Relaxed structures: ScNbCo4

In ScNbCo4, every Co atom was replaced by Fe, Ru or Rh. Each began in the structure of ScNbCo4, and the atoms and the lattice relaxed within its symmetry.

ScNbCo4 (F-43m), relaxed in optPBE-vdW (VASP):
{"group": "F-43m", "cell": {"a": 6.779}, "sites": [["Co", "16e", 0.1257, 0.1257, 0.6257], ["Nb", "4c", 0.25, 0.25, 0.25], ["Sc", "4a", 0, 0, 0]]}

ScNbCo4 (F-43m), relaxed in vdW-DF-cx (VASP):
{"group": "F-43m", "cell": {"a": 6.698}, "sites": [["Co", "16e", 0.1257, 0.1257, 0.3743], ["Nb", "4d", 0.25, 0.25, 0.75], ["Sc", "4a", 0, 0, 0]]}

ScNbFe4 (F-43m), spin-polarized, relaxed in r2SCAN (our DFT code):
{"group": "F-43m", "cell": {"a": 6.963}, "sites": [["Fe", "16e", 0.1251, 0.1251, 0.3749], ["Nb", "4d", 0.25, 0.25, 0.75], ["Sc", "4a", 0, 0, 0]]}

ScNbFe4 (F-43m), spin-polarized, relaxed in PBEsol (our DFT code):
{"group": "F-43m", "cell": {"a": 6.788}, "sites": [["Fe", "16e", 0.1249, 0.1249, 0.6249], ["Nb", "4c", 0.25, 0.25, 0.25], ["Sc", "4a", 0, 0, 0]]}

ScNbFe4 (F-43m), spin-polarized, relaxed in vdW-DF-cx (VASP):
{"group": "F-43m", "cell": {"a": 6.801}, "sites": [["Fe", "16e", 0.1249, 0.1249, 0.6249], ["Nb", "4c", 0.25, 0.25, 0.25], ["Sc", "4a", 0, 0, 0]]}

ScNbFe4 (F-43m), spin-polarized, relaxed in r2SCAN+rVV10 (our DFT code):
{"group": "F-43m", "cell": {"a": 6.937}, "sites": [["Fe", "16e", 0.1251, 0.1251, 0.3749], ["Nb", "4d", 0.25, 0.25, 0.75], ["Sc", "4a", 0, 0, 0]]}

ScNbFe4 (F-43m), spin-polarized, relaxed in HSE06 (our DFT code):
{"group": "F-43m", "cell": {"a": 7.098}, "sites": [["Fe", "16e", 0.1257, 0.1257, 0.6257], ["Nb", "4c", 0.25, 0.25, 0.25], ["Sc", "4a", 0, 0, 0]]}

ScNbRu4 (F-43m), relaxed in PBEsol (our DFT code):
{"group": "F-43m", "cell": {"a": 7.187}, "sites": [["Nb", "4d", 0.25, 0.25, 0.75], ["Ru", "16e", 0.1253, 0.1253, 0.3747], ["Sc", "4a", 0, 0, 0]]}

ScNbRu4 (F-43m), relaxed in vdW-DF-cx (VASP):
{"group": "F-43m", "cell": {"a": 7.193}, "sites": [["Nb", "4c", 0.25, 0.25, 0.25], ["Ru", "16e", 0.1253, 0.1253, 0.6253], ["Sc", "4a", 0, 0, 0]]}

ScNbRu4 (F-43m), relaxed in r2SCAN+rVV10 (our DFT code):
{"group": "F-43m", "cell": {"a": 7.209}, "sites": [["Nb", "4c", 0.25, 0.25, 0.25], ["Ru", "16e", 0.1254, 0.1254, 0.6254], ["Sc", "4a", 0, 0, 0]]}

ScNbRu4 (F-43m), relaxed in HSE06 (our DFT code):
{"group": "F-43m", "cell": {"a": 7.189}, "sites": [["Nb", "4c", 0.25, 0.25, 0.25], ["Ru", "16e", 0.1255, 0.1255, 0.6255], ["Sc", "4a", 0, 0, 0]]}

ScNbRh4 (F-43m), unstable to distortion according to a learned potential, relaxed in PBEsol (our DFT code):
{"group": "F-43m", "cell": {"a": 7.196}, "sites": [["Nb", "4c", 0.25, 0.25, 0.25], ["Rh", "16e", 0.1254, 0.1254, 0.6254], ["Sc", "4a", 0, 0, 0]]}

ScNbRh4 (F-43m), unstable to distortion according to a learned potential, relaxed in optPBE-vdW (VASP):
{"group": "F-43m", "cell": {"a": 7.297}, "sites": [["Nb", "4c", 0.25, 0.25, 0.25], ["Rh", "16e", 0.1254, 0.1254, 0.6254], ["Sc", "4a", 0, 0, 0]]}

ScNbRh4 (F-43m), unstable to distortion according to a learned potential, relaxed in vdW-DF-cx (VASP):
{"group": "F-43m", "cell": {"a": 7.207}, "sites": [["Nb", "4d", 0.25, 0.25, 0.75], ["Rh", "16e", 0.1255, 0.1255, 0.3745], ["Sc", "4a", 0, 0, 0]]}

ScNbRh4 (F-43m), unstable to distortion according to a learned potential, relaxed in r2SCAN+rVV10 (our DFT code):
{"group": "F-43m", "cell": {"a": 7.216}, "sites": [["Nb", "4d", 0.25, 0.25, 0.75], ["Rh", "16e", 0.1254, 0.1254, 0.3746], ["Sc", "4a", 0, 0, 0]]}

ScNbRh4 (F-43m), unstable to distortion according to a learned potential, relaxed in HSE06 (our DFT code):
{"group": "F-43m", "cell": {"a": 7.208}, "sites": [["Nb", "4c", 0.25, 0.25, 0.25], ["Rh", "16e", 0.1254, 0.1254, 0.6254], ["Sc", "4a", 0, 0, 0]]}

ScNbRu4 (F-43m), held on the lattice of ScNbCo4, relaxed in r2SCAN (our DFT code):
{"group": "F-43m", "cell": {"a": 6.717}, "sites": [["Nb", "4c", 0.25, 0.25, 0.25], ["Ru", "16e", 0.1253, 0.1253, 0.6253], ["Sc", "4a", 0, 0, 0]]}

ScNbRu4 (F-43m), held on the lattice of ScNbCo4, relaxed in PBEsol (our DFT code):
{"group": "F-43m", "cell": {"a": 6.686}, "sites": [["Nb", "4c", 0.25, 0.25, 0.25], ["Ru", "16e", 0.1253, 0.1253, 0.6253], ["Sc", "4a", 0, 0, 0]]}

ScNbRu4 (F-43m), held on the lattice of ScNbCo4, relaxed in vdW-DF-cx (VASP):
{"group": "F-43m", "cell": {"a": 6.698}, "sites": [["Nb", "4c", 0.25, 0.25, 0.25], ["Ru", "16e", 0.1253, 0.1253, 0.6253], ["Sc", "4a", 0, 0, 0]]}

ScNbRu4 (F-43m), held on the lattice of ScNbCo4, relaxed in r2SCAN+rVV10 (our DFT code):
{"group": "F-43m", "cell": {"a": 6.698}, "sites": [["Nb", "4d", 0.25, 0.25, 0.75], ["Ru", "16e", 0.1253, 0.1253, 0.3747], ["Sc", "4a", 0, 0, 0]]}

ScNbRu4 (F-43m), held on the lattice of ScNbCo4, relaxed in HSE06 (our DFT code):
{"group": "F-43m", "cell": {"a": 6.697}, "sites": [["Nb", "4d", 0.25, 0.25, 0.75], ["Ru", "16e", 0.1254, 0.1254, 0.3746], ["Sc", "4a", 0, 0, 0]]}
